Triclinic Mg3Zn3S2Te4 from first principles

This crystal was built from Hg3STe2 (Imm2) by replacing Hg by Mg, then replacing Mg by Zn, then replacing 50% of the Zn by Mg in an ordered pattern.

Method
We optimised the atoms and lattice with plane-wave HSE06 in our DFT code. We then ran G0W0@r2SCAN (VASP) on the result. For comparison we relaxed it with r2SCAN (our DFT code).

Computing times, on virtual CPUs of a shared AMD EPYC server
Method | k-points | One run
HSE06 (our DFT code) | 3×3×3 | 82 s on 2 CPUs
r2SCAN (our DFT code) | 4×4×4 | 2.2 min on 1 CPU
r2SCAN+rVV10 (our DFT code) | 4×4×4 | 43 s on 2 CPUs
rMGGAC (VASP) | 4×4×4 | not given
HISS (our DFT code) | 2×2×2 | 80 s on 1 CPU
G0W0@r2SCAN (VASP) | 2×2×2 | not given
One run is the wall time to compute the 12-atom cell from scratch, at fixed geometry with those k-points, plus any analysis of its bands, orbitals and charges, which differs between methods. Semilocal runs correct the energies, forces and stresses of HSE06 (our DFT code) and HISS (our DFT code) for a coarse k-mesh, and a single run's time leaves them out.

The G0W0@r2SCAN gap is rough, as its basis and k-mesh aren't fully converged. Spin-orbit coupling is left out of the properties listed below, though the crystal holds Te. The formation energy's elemental references include the S8 molecule.

Properties
Property | HSE06 | G0W0@r2SCAN | r2SCAN
Band gap (eV) | 2.15 | 2.61 | 1.77
Formation energy (eV/atom) | −0.915 | n/a | −0.916
Volume per atom (Å³) | 27.63 | n/a | 27.43
Harmonic-mean electron mass (m_e) | n/a | n/a | 0.194

Local-orbital LDA in the program CP2K disagrees on the band gap, giving 1.11 eV.

Stability
At 0 K, HSE06 finds no imaginary vibration at the zone centre. Its HSE06 energy of mixing from Zn3STe2 and Mg3STe2 in the Imm2 structure is +30 meV/atom.

Structure
The crystal is triclinic (P1). Its primitive cell in fractional coordinates:
a, b, c = 7.366, 7.366, 7.463 Å; α, β, γ = 60.24°, 80.38°, 70.59°
S 0.6448 0.1473 0.9982
S 0.142 0.6345 0.0119
Te 0.6288 0.7902 0.6811
Te 0.1271 0.2928 0.6648
Te 0.1282 0.9784 0.3189
Te 0.6398 0.4698 0.3201
Zn 0.9975 0.9966 0.9983
Zn 0.4949 0.4944 0.0052
Zn 0.02 0.3686 0.3001
Mg 0.5244 0.8754 0.3002
Mg 0.5225 0.1758 0.6979
Mg 0.0237 0.6698 0.7032